Relaxed structures: HfCoAs

One point defect at a time was put into HfCoAs: Co vacancy; H interstitial. The perfect cell has 24 atoms. Its lattice was held, and the atoms relaxed.

HfCoAs (Pnma), relaxed in r2SCAN:
{"group": "Pnma", "cell": {"a": 6.431, "b": 3.797, "c": 7.194}, "sites": [["As", "4c", 0.2318, 0.25, 0.3849], ["Co", "4c", 0.1377, 0.75, 0.5637], ["Hf", "4c", 0.0193, 0.75, 0.1875]]}

HfCoAs (Pnma), relaxed in PBEsol:
{"group": "Pnma", "cell": {"a": 6.389, "b": 3.777, "c": 7.166}, "sites": [["As", "4c", 0.231, 0.25, 0.3841], ["Co", "4c", 0.1388, 0.75, 0.5632], ["Hf", "4c", 0.0196, 0.75, 0.1864]]}

HfCoAs (Pnma), relaxed in r2SCAN+rVV10:
{"group": "Pnma", "cell": {"a": 6.41, "b": 3.786, "c": 7.174}, "sites": [["As", "4c", 0.2316, 0.25, 0.3848], ["Co", "4c", 0.1379, 0.75, 0.5636], ["Hf", "4c", 0.0193, 0.75, 0.1873]]}

A neutral Co vacancy in HfCoAs (Pnma), 24-atom cell, relaxed in r2SCAN:
23
Lattice="-6.4309 3.7967 0 6.4309 3.7967 0 0 3.7967 -7.1942" pbc="T T T"
Co 4.104 8.543 -6.706
As 1.813 4.746 -6.437
As 1.679 8.543 -6.367
Hf -0.099 6.59 -5.819
Hf -0.099 10.495 -5.819
Hf 3.091 6.624 -4.964
Hf -3.34 6.665 -4.964
As -1.469 8.543 -4.468
As -1.506 4.746 -4.388
Co 0.877 4.746 -4.056
Co 0.93 8.543 -4.04
Co -0.874 2.836 -3.137
Co -0.874 6.655 -3.137
As 1.498 2.863 -2.778
As 1.498 6.629 -2.778
Hf -3.099 4.746 -2.231
Hf 3.371 4.746 -2.242
Hf 0.105 0.949 -1.374
Hf 0.094 4.746 -1.369
As -1.758 2.897 -0.777
As -1.758 6.594 -0.777
Co -4.146 2.806 -0.481
Co 2.284 2.889 -0.481

A neutral Co vacancy in HfCoAs (Pnma), 24-atom cell, relaxed in PBEsol:
23
Lattice="-6.3886 3.777 0 6.3886 3.777 0 0 3.777 -7.166" pbc="T T T"
Co 4.085 8.498 -6.687
As 1.812 4.721 -6.41
As 1.68 8.498 -6.334
Hf -0.096 6.557 -5.805
Hf -0.096 10.439 -5.805
Hf -3.316 6.632 -4.939
Hf 3.073 6.587 -4.939
As -1.451 8.498 -4.46
As -1.489 4.721 -4.379
Co 0.882 4.721 -4.038
Co 0.927 8.498 -4.023
Co -0.881 2.821 -3.124
Co -0.881 6.622 -3.124
As 1.482 2.848 -2.763
As 1.482 6.595 -2.763
Hf -3.078 4.721 -2.235
Hf 3.355 4.721 -2.241
Hf 0.102 0.944 -1.357
Hf 0.094 4.721 -1.353
As -1.756 2.89 -0.77
As -1.756 6.552 -0.77
Co -4.127 2.791 -0.479
Co 2.262 2.875 -0.479

A neutral Co vacancy in HfCoAs (Pnma), 24-atom cell, relaxed in r2SCAN+rVV10:
23
Lattice="-6.4096 3.7862 0 6.4096 3.7862 0 0 3.7862 -7.1737" pbc="T T T"
Co 4.092 8.519 -6.689
As 1.811 4.733 -6.419
As 1.676 8.519 -6.347
Hf -0.098 6.572 -5.805
Hf -0.098 10.466 -5.805
Hf -3.327 6.647 -4.949
Hf 3.082 6.604 -4.949
As -1.462 8.519 -4.459
As -1.499 4.733 -4.377
Co 0.878 4.733 -4.044
Co 0.928 8.519 -4.028
Co -0.875 2.828 -3.127
Co -0.875 6.637 -3.127
As 1.492 2.855 -2.77
As 1.492 6.611 -2.77
Hf -3.089 4.733 -2.228
Hf 3.361 4.733 -2.238
Hf 0.103 0.947 -1.367
Hf 0.094 4.733 -1.362
As -1.755 2.893 -0.772
As -1.755 6.573 -0.772
Co -4.135 2.798 -0.48
Co 2.274 2.881 -0.48

A neutral H interstitial in HfCoAs (Pnma), 24-atom cell, relaxed in r2SCAN:
25
Lattice="-6.4309 3.7967 0 6.4309 3.7967 0 0 3.7967 -7.1942" pbc="T T T"
Co -2.307 8.543 -6.731
Co 4.116 8.543 -6.721
As 1.747 4.746 -6.37
As 1.737 8.543 -6.445
Hf -0.104 6.656 -5.864
Hf -0.104 10.429 -5.864
Hf -3.333 6.638 -4.937
Hf 3.098 6.651 -4.937
As -1.407 4.746 -4.45
As -1.475 8.543 -4.432
H -3.865 4.746 -4.111
Co 0.92 4.746 -4.076
Co 0.949 8.543 -4.074
Co -0.897 2.855 -3.156
Co -0.897 6.636 -3.156
As 1.48 2.876 -2.732
As 1.48 6.616 -2.732
Hf -3.081 4.746 -2.256
Hf 3.356 4.746 -2.254
Hf 0.102 4.746 -1.36
Hf 0.136 0.949 -1.346
As -1.718 2.843 -0.83
As -1.718 6.649 -0.83
Co 2.353 2.84 -0.454
Co -4.078 2.855 -0.454

A neutral H interstitial in HfCoAs (Pnma), 24-atom cell, relaxed in PBEsol:
25
Lattice="-6.3886 3.777 0 6.3886 3.777 0 0 3.777 -7.166" pbc="T T T"
Co -2.288 8.498 -6.71
Co 4.093 8.498 -6.699
As 1.729 8.498 -6.406
As 1.736 4.721 -6.34
Hf -0.108 6.621 -5.847
Hf -0.108 10.376 -5.847
Hf -3.312 6.608 -4.913
Hf 3.077 6.611 -4.913
As -1.397 4.721 -4.436
As -1.462 8.498 -4.42
H -3.821 4.721 -4.105
Co 0.922 4.721 -4.053
Co 0.931 8.498 -4.05
Co -0.896 2.84 -3.146
Co -0.896 6.602 -3.146
As 1.468 2.857 -2.721
As 1.468 6.586 -2.721
Hf 3.334 4.721 -2.251
Hf -3.058 4.721 -2.25
Hf 0.137 0.944 -1.334
Hf 0.108 4.721 -1.346
As -1.71 2.827 -0.832
As -1.71 6.615 -0.832
Co -4.058 2.84 -0.45
Co 2.331 2.826 -0.45

A neutral H interstitial in HfCoAs (Pnma), 24-atom cell, relaxed in r2SCAN+rVV10:
25
Lattice="-6.4096 3.7862 0 6.4096 3.7862 0 0 3.7862 -7.1737" pbc="T T T"
Co -2.298 8.519 -6.713
Co 4.104 8.519 -6.703
As 1.74 4.733 -6.351
As 1.732 8.519 -6.424
Hf -0.104 6.637 -5.849
Hf -0.104 10.4 -5.849
Hf -3.321 6.621 -4.922
Hf 3.088 6.63 -4.922
As -1.404 4.733 -4.438
As -1.468 8.519 -4.42
H -3.848 4.733 -4.102
Co 0.919 4.733 -4.064
Co 0.945 8.519 -4.061
Co -0.896 2.848 -3.147
Co -0.896 6.617 -3.147
As 1.474 2.867 -2.725
As 1.474 6.598 -2.725
Hf -3.071 4.733 -2.249
Hf 3.344 4.733 -2.249
Hf 0.103 4.733 -1.354
Hf 0.135 0.947 -1.341
As -1.713 2.835 -0.828
As -1.713 6.631 -0.828
Co -4.066 2.847 -0.453
Co 2.343 2.832 -0.453
